Relaxed structures: IrPtGe

In IrPtGe, one Pt atom in 8 was replaced by Ni, Cu or Pd. All runs used one cell of 24 atoms, in which the atoms and the lattice relaxed.

IrPtGe (F-43m), relaxed in r2SCAN (our DFT code):
{"group": "F-43m", "cell": {"a": 5.769}, "sites": [["Ge", "4d", 0.25, 0.25, 0.75], ["Ir", "4a", 0, 0, 0], ["Pt", "4b", 0, 0, 0.5]]}

IrPtGe (F-43m), relaxed in BEEF-vdW (VASP):
{"group": "F-43m", "cell": {"a": 5.844}, "sites": [["Ge", "4d", 0.25, 0.25, 0.75], ["Ir", "4a", 0, 0, 0], ["Pt", "4b", 0, 0, 0.5]]}

IrPtGe (F-43m), relaxed in r2SCAN+SOC (our DFT code):
{"group": "F-43m", "cell": {"a": 5.768}, "sites": [["Ge", "4d", 0.25, 0.25, 0.75], ["Ir", "4a", 0, 0, 0], ["Pt", "4b", 0, 0, 0.5]]}

IrPtGe (F-43m), relaxed in HSE06 (our DFT code):
{"group": "F-43m", "cell": {"a": 5.75}, "sites": [["Ge", "4d", 0.25, 0.25, 0.75], ["Ir", "4a", 0, 0, 0], ["Pt", "4b", 0, 0, 0.5]]}

Ni substituting for Pt in IrPtGe (F-43m), 1 in 8, relaxed in r2SCAN (our DFT code):
{"group": "F-43m", "cell": {"a": 11.498}, "sites": [["Ge", "16e", 0.1248, 0.1248, 0.1248], ["Ge", "16e", 0.1276, 0.1276, 0.6276], ["Ir", "4a", 0, 0, 0], ["Ir", "4b", 0, 0, 0.5], ["Ir", "24g", 0.0019, 0.25, 0.75], ["Ni", "4d", 0.25, 0.25, 0.75], ["Pt", "4c", 0.25, 0.25, 0.25], ["Pt", "24f", 0, 0, 0.2507]]}

Ni substituting for Pt in IrPtGe (F-43m), 1 in 8, relaxed in PBEsol (our DFT code):
{"group": "F-43m", "cell": {"a": 11.461}, "sites": [["Ge", "16e", 0.1248, 0.1248, 0.1248], ["Ge", "16e", 0.1278, 0.1278, 0.6278], ["Ir", "4a", 0, 0, 0], ["Ir", "4b", 0, 0, 0.5], ["Ir", "24g", 0.0015, 0.25, 0.75], ["Ni", "4d", 0.25, 0.25, 0.75], ["Pt", "4c", 0.25, 0.25, 0.25], ["Pt", "24f", 0, 0, 0.2509]]}

Ni substituting for Pt in IrPtGe (F-43m), 1 in 8, relaxed in BEEF-vdW (VASP):
{"group": "F-43m", "cell": {"a": 11.647}, "sites": [["Ge", "16e", 0.1248, 0.1248, 0.1248], ["Ge", "16e", 0.1277, 0.1277, 0.6277], ["Ir", "4a", 0, 0, 0], ["Ir", "4b", 0, 0, 0.5], ["Ir", "24g", 0.0017, 0.25, 0.75], ["Ni", "4d", 0.25, 0.25, 0.75], ["Pt", "4c", 0.25, 0.25, 0.25], ["Pt", "24f", 0, 0, 0.2508]]}

Ni substituting for Pt in IrPtGe (F-43m), 1 in 8, relaxed in r2SCAN+SOC (our DFT code):
{"group": "F-43m", "cell": {"a": 11.496}, "sites": [["Ge", "16e", 0.1248, 0.1248, 0.1248], ["Ge", "16e", 0.1277, 0.1277, 0.6277], ["Ir", "4a", 0, 0, 0], ["Ir", "4b", 0, 0, 0.5], ["Ir", "24g", 0.0018, 0.25, 0.75], ["Ni", "4d", 0.25, 0.25, 0.75], ["Pt", "4c", 0.25, 0.25, 0.25], ["Pt", "24f", 0, 0, 0.2507]]}

Ni substituting for Pt in IrPtGe (F-43m), 1 in 8, relaxed in HSE06 (our DFT code):
{"group": "F-43m", "cell": {"a": 11.462}, "sites": [["Ge", "16e", 0.1248, 0.1248, 0.1248], ["Ge", "16e", 0.1274, 0.1274, 0.6274], ["Ir", "4a", 0, 0, 0], ["Ir", "4b", 0, 0, 0.5], ["Ir", "24g", 0.0019, 0.25, 0.75], ["Ni", "4d", 0.25, 0.25, 0.75], ["Pt", "4c", 0.25, 0.25, 0.25], ["Pt", "24f", 0, 0, 0.2506]]}

Cu substituting for Pt in IrPtGe (F-43m), 1 in 8, relaxed in r2SCAN (our DFT code):
{"group": "F-43m", "cell": {"a": 11.515}, "sites": [["Cu", "4d", 0.25, 0.25, 0.75], ["Ge", "16e", 0.1251, 0.1251, 0.1251], ["Ge", "16e", 0.1256, 0.1256, 0.6256], ["Ir", "4a", 0, 0, 0], ["Ir", "4b", 0, 0, 0.5], ["Ir", "24g", 0.0027, 0.25, 0.75], ["Pt", "4c", 0.25, 0.25, 0.25], ["Pt", "24f", 0, 0, 0.2499]]}

Cu substituting for Pt in IrPtGe (F-43m), 1 in 8, relaxed in PBEsol (our DFT code):
{"group": "F-43m", "cell": {"a": 11.478}, "sites": [["Cu", "4d", 0.25, 0.25, 0.75], ["Ge", "16e", 0.1251, 0.1251, 0.1251], ["Ge", "16e", 0.1257, 0.1257, 0.6257], ["Ir", "4a", 0, 0, 0], ["Ir", "4b", 0, 0, 0.5], ["Ir", "24g", 0.0025, 0.25, 0.75], ["Pt", "4c", 0.25, 0.25, 0.25], ["Pt", "24f", 0, 0, 0.25]]}

Cu substituting for Pt in IrPtGe (F-43m), 1 in 8, relaxed in BEEF-vdW (VASP):
{"group": "F-43m", "cell": {"a": 11.668}, "sites": [["Cu", "4d", 0.25, 0.25, 0.75], ["Ge", "16e", 0.1252, 0.1252, 0.1252], ["Ge", "16e", 0.1255, 0.1255, 0.6255], ["Ir", "4a", 0, 0, 0], ["Ir", "4b", 0, 0, 0.5], ["Ir", "24g", 0.0028, 0.25, 0.75], ["Pt", "4c", 0.25, 0.25, 0.25], ["Pt", "24f", 0, 0, 0.2498]]}

Cu substituting for Pt in IrPtGe (F-43m), 1 in 8, relaxed in r2SCAN+SOC (our DFT code):
{"group": "F-43m", "cell": {"a": 11.515}, "sites": [["Cu", "4d", 0.25, 0.25, 0.75], ["Ge", "16e", 0.1251, 0.1251, 0.1251], ["Ge", "16e", 0.1256, 0.1256, 0.6256], ["Ir", "4a", 0, 0, 0], ["Ir", "4b", 0, 0, 0.5], ["Ir", "24g", 0.0026, 0.25, 0.75], ["Pt", "4c", 0.25, 0.25, 0.25], ["Pt", "24f", 0, 0, 0.2499]]}

Cu substituting for Pt in IrPtGe (F-43m), 1 in 8, relaxed in HSE06 (our DFT code):
{"group": "F-43m", "cell": {"a": 11.484}, "sites": [["Cu", "4d", 0.25, 0.25, 0.75], ["Ge", "16e", 0.1251, 0.1251, 0.1251], ["Ge", "16e", 0.1253, 0.1253, 0.6253], ["Ir", "4a", 0, 0, 0], ["Ir", "4b", 0, 0, 0.5], ["Ir", "24g", 0.0025, 0.25, 0.75], ["Pt", "4c", 0.25, 0.25, 0.25], ["Pt", "24f", 0, 0, 0.2498]]}

Pd substituting for Pt in IrPtGe (F-43m), 1 in 8, relaxed in r2SCAN (our DFT code):
{"group": "F-43m", "cell": {"a": 11.535}, "sites": [["Ge", "16e", 0.1249, 0.1249, 0.1249], ["Ge", "16e", 0.1251, 0.1251, 0.6251], ["Ir", "4a", 0, 0, 0], ["Ir", "4b", 0, 0, 0.5], ["Ir", "24g", 0.0001, 0.25, 0.75], ["Pd", "4d", 0.25, 0.25, 0.75], ["Pt", "4c", 0.25, 0.25, 0.25], ["Pt", "24f", 0, 0, 0.25]]}

Pd substituting for Pt in IrPtGe (F-43m), 1 in 8, relaxed in PBEsol (our DFT code):
{"group": "F-43m", "cell": {"a": 11.497}, "sites": [["Ge", "16e", 0.1249, 0.1249, 0.1249], ["Ge", "16e", 0.1253, 0.1253, 0.6253], ["Ir", "4a", 0, 0, 0], ["Ir", "4b", 0, 0, 0.5], ["Ir", "24g", 0, 0.25, 0.75], ["Pd", "4d", 0.25, 0.25, 0.75], ["Pt", "4c", 0.25, 0.25, 0.25], ["Pt", "24f", 0, 0, 0.2501]]}

Pd substituting for Pt in IrPtGe (F-43m), 1 in 8, relaxed in BEEF-vdW (VASP):
{"group": "F-43m", "cell": {"a": 11.688}, "sites": [["Ge", "16e", 0.125, 0.125, 0.125], ["Ge", "16e", 0.1251, 0.1251, 0.6251], ["Ir", "4a", 0, 0, 0], ["Ir", "4b", 0, 0, 0.5], ["Ir", "24g", 0, 0.25, 0.25], ["Pd", "4d", 0.25, 0.25, 0.75], ["Pt", "4c", 0.25, 0.25, 0.25], ["Pt", "24f", 0, 0, 0.25]]}

Pd substituting for Pt in IrPtGe (F-43m), 1 in 8, relaxed in r2SCAN+SOC (our DFT code):
{"group": "F-43m", "cell": {"a": 11.534}, "sites": [["Ge", "16e", 0.1249, 0.1249, 0.1249], ["Ge", "16e", 0.1251, 0.1251, 0.6251], ["Ir", "4a", 0, 0, 0], ["Ir", "4b", 0, 0, 0.5], ["Ir", "24g", 0, 0.25, 0.25], ["Pd", "4d", 0.25, 0.25, 0.75], ["Pt", "4c", 0.25, 0.25, 0.25], ["Pt", "24f", 0, 0, 0.25]]}

Pd substituting for Pt in IrPtGe (F-43m), 1 in 8, relaxed in HSE06 (our DFT code):
{"group": "F-43m", "cell": {"a": 11.499}, "sites": [["Ge", "16e", 0.1249, 0.1249, 0.1249], ["Ge", "16e", 0.1251, 0.1251, 0.6251], ["Ir", "4a", 0, 0, 0], ["Ir", "4b", 0, 0, 0.5], ["Ir", "24g", 0, 0.25, 0.25], ["Pd", "4d", 0.25, 0.25, 0.75], ["Pt", "4c", 0.25, 0.25, 0.25], ["Pt", "24f", 0, 0, 0.25]]}
